Crystal record: Li2Eu3Ni6 (Im-3m)

The starting structure is that of Tm3Ni6Ga2 (Im-3m), with Tm replaced by Eu, and Ga replaced by Li.

Method
VASP relaxed the atoms and the lattice in PBE+U, with PBE PAW potentials (Li_sv, Ni_pv, Eu), a 520 eV cutoff, Gaussian smearing of 0.1 eV, U = 6 eV on Eu f and 4×4×4 k-points along the computed cell's own vectors. The spins are collinear and spin–orbit coupling is left out, so no moment has an orbital part. An atom's moment is the part within a sphere round it, so the atoms' moments needn't add up to the cell's. In a test, a search of spin orders like the one below ended with antiparallel spins for three in four known antiferromagnets, and with parallel ones for seven in eight ferromagnets.

Computing times, on virtual CPUs of a shared server
Method | k-points | Work | Runs | Total CPU time
PBE+U (VASP) | 4×4×4 | 1 cell of 22 atoms, relaxed | 12 | 69 h
A total includes any relaxation, mostly from another method's geometry, and further runs for band edges, spin states, other properties or references, whose cells and meshes can differ.

The PBE+U formation energy is against the pure elements, each relaxed by the same method, and has no fitted corrections. In a test on known compounds, such values lay typically 0.05 eV per atom from measured enthalpies, and over 0.18 in one case of ten. It doesn't show whether the crystal is stable against other compounds.

Structure
The crystal is cubic, Im-3m (No. 229), with a = 9.020 Å. These and the sites are of the conventional cell, and the computed one has 22 atoms.

Element | Site | Position | Spin moment in PBE+U (μB)
Li | 8c | 1/4, 1/4, 1/4 | 0.01
Ni | 24h | 0, 0.3459, 0.3459 | −0.15
Eu | 12e | 0, 0, 0.2815 | 6.80

Results
Property | Method and value
Net spin moment of the 22-atom cell | PBE+U gives 42.88 μB
Formation energy | PBE+U gives −0.003 eV/atom
Volume | PBE+U gives 16.68 Å³ per atom

In PBE+U the state given has antiparallel spins that don't cancel, and no gap or one of under 0.1 eV. Its spins started with sizes of 1.5 μB on Ni and 7 μB on Eu. The crystal was first relaxed from a start with the spin of Eu opposed to those of the 3d metals, and two other patterns of signs were then tried at that geometry. The first state is the one given. The nearest other had antiparallel spins that cancel, and lay 67 meV per atom of Eu above it. An order that wasn't tried may lie lower. The relaxation kept the symmetry of the atoms and their starting spins. Any distortions of under 0.02 Å were then averaged out.